Relaxed structures: Sn4Se5S3

Sheets with different numbers of (001) layers were taken from layered Sn4Se5S3, stacked as in the bulk. Indices refer to the conventional cell of the ordered crystal (Cm). On the hexagonal axes of the simpler crystal in which S and Se aren't told apart, (001) is of the type {0001}. Each sheet stands free in vacuum, and its atoms and in-plane lattice relaxed.

Sn4Se5S3 (Cm), relaxed in PBE+D3(BJ) (VASP):
{"group": "Cm", "cell": {"a": 13.071, "b": 7.553, "c": 5.944, "beta": 90.23}, "sites": [["S", "2a", 0.3323, 0, 0.7429], ["S", "4b", 0.4141, 0.2489, 0.2347], ["Se", "2a", 0.1663, 0.5, 0.2573], ["Se", "2a", 0.1677, 0, 0.2606], ["Se", "2a", 0.3337, 0.5, 0.7168], ["Se", "4b", 0.0799, 0.2486, 0.7199], ["Sn", "2a", 0.4963, 0, 0.9905], ["Sn", "2a", 0.4976, 0.5, 0.9963], ["Sn", "4b", 0.2501, 0.2485, 0.9846]]}

A sheet of Sn4Se5S3 (Cm), 1 layer, relaxed in PBE+D3(BJ) (VASP):
12
Lattice="7.5301 0.0009 0 -3.7591 6.5247 0 0 0 16.2265" pbc="T T F"
Se 0.02 2.179 6.502
Se -1.86 5.447 6.492
Se 1.91 5.45 6.502
S 3.789 2.182 6.664
Sn 0.03 0.002 8.121
Sn 3.775 0.025 8.113
Sn -1.879 3.27 8.113
Sn 1.927 3.258 8.115
S 1.907 1.092 9.569
S 3.794 4.357 9.569
Se 5.669 1.096 9.741
Se 0.023 4.358 9.729

A sheet of Sn4Se5S3 (Cm), 2 layers, relaxed in PBE+D3(BJ) (VASP):
24
Lattice="7.5417 0.0005 0 -3.7652 6.5345 0 0 0 22.1618" pbc="T T F"
Se 0.019 2.176 6.491
Se -1.875 5.461 6.481
Se 1.917 5.461 6.491
S 3.788 2.189 6.644
Sn 0.027 0.004 8.123
Sn 3.777 0.028 8.089
Sn -1.887 3.277 8.089
Sn 1.929 3.264 8.097
S 1.914 1.097 9.556
S 3.799 4.358 9.556
Se 5.663 1.105 9.72
Se 0.022 4.366 9.701
Se -1.853 5.449 12.444
Se 0.053 2.162 12.462
Se 1.947 5.439 12.462
S 3.813 2.175 12.609
Sn 3.804 0.012 14.051
Sn 1.956 3.248 14.075
Sn -1.859 3.262 14.051
Sn -3.71 6.522 14.09
S 1.943 1.078 15.522
S 3.83 4.342 15.522
Se 5.693 1.088 15.685
Se 0.041 4.355 15.671
